Relaxed structures: Li4CaMgSi2

One point defect at a time was put into Li4CaMgSi2: Ca-on-Li antisite (next to 3 Li and 3 Si); Li vacancy (next to 4 Li, 3 Mg and 3 Si); Mg vacancy. The perfect cell has 32 atoms. Its lattice was held, and the atoms relaxed.

A neutral Ca-on-Li antisite (next to 3 Li and 3 Si) in Li4CaMgSi2 (R3m), 32-atom cell, relaxed in PBEsol (Quantum ESPRESSO):
{"group": "R3m", "cell": {"a": 8.977, "c": 25.172}, "sites": [["Ca", "3a", 0, 0, 0.1147], ["Ca", "3a", 0, 0, 0.8748], ["Ca", "9b", 0.1753, 0.3505, 0.2017], ["Li", "3a", 0, 0, 0.262], ["Li", "3a", 0, 0, 0.6445], ["Li", "3a", 0, 0, 0.7651], ["Li", "9b", 0.0004, 0.5002, 0.6393], ["Li", "9b", 0.0016, 0.5008, 0.275], ["Li", "9b", 0.1677, 0.3353, 0.4521], ["Li", "9b", 0.1818, 0.3636, 0.084], ["Mg", "3a", 0, 0, 0.3655], ["Mg", "9b", 0.0122, 0.5061, 0.3763], ["Si", "3a", 0, 0, 0.472], ["Si", "3a", 0, 0, 0.9951], ["Si", "9b", 0.0112, 0.5056, 0.4828], ["Si", "9b", 0.1674, 0.3348, 0.3244]]}

A neutral Li vacancy (next to 4 Li, 3 Mg and 3 Si) in Li4CaMgSi2 (R3m), 32-atom cell, relaxed in PBEsol (Quantum ESPRESSO):
{"group": "R3m", "cell": {"a": 8.977, "c": 25.172}, "sites": [["Ca", "3a", 0, 0, 0.3732], ["Ca", "9b", 0.0389, 0.5195, 0.3679], ["Li", "3a", 0, 0, 0.2541], ["Li", "3a", 0, 0, 0.6103], ["Li", "3a", 0, 0, 0.7908], ["Li", "9b", 0.0069, 0.5034, 0.6225], ["Li", "9b", 0.0119, 0.5059, 0.1359], ["Li", "9b", 0.0249, 0.5124, 0.248], ["Li", "9b", 0.1041, 0.2082, 0.1019], ["Mg", "3a", 0, 0, 0.8903], ["Mg", "9b", 0.0073, 0.5037, 0.8678], ["Si", "3a", 0, 0, 0.004], ["Si", "3a", 0, 0, 0.5006], ["Si", "9b", 0.0036, 0.5018, 0.9734], ["Si", "9b", 0.0143, 0.5071, 0.4948]]}

A neutral Mg vacancy in Li4CaMgSi2 (R3m), 32-atom cell, relaxed in PBEsol (Quantum ESPRESSO):
{"group": "R3m", "cell": {"a": 8.977, "c": 25.172}, "sites": [["Ca", "3a", 0, 0, 0.3727], ["Ca", "9b", 0.0425, 0.5213, 0.3688], ["Li", "3a", 0, 0, 0.1494], ["Li", "3a", 0, 0, 0.2566], ["Li", "3a", 0, 0, 0.6041], ["Li", "3a", 0, 0, 0.8255], ["Li", "9b", 0.0016, 0.5008, 0.6255], ["Li", "9b", 0.0051, 0.5026, 0.1338], ["Li", "9b", 0.0624, 0.5312, 0.7627], ["Li", "9b", 0.2071, 0.4142, 0.575], ["Mg", "9b", 0.1704, 0.3408, 0.2041], ["Si", "3a", 0, 0, 0.002], ["Si", "3a", 0, 0, 0.491], ["Si", "9b", 0.0095, 0.5048, 0.9765], ["Si", "9b", 0.1671, 0.3341, 0.8282]]}
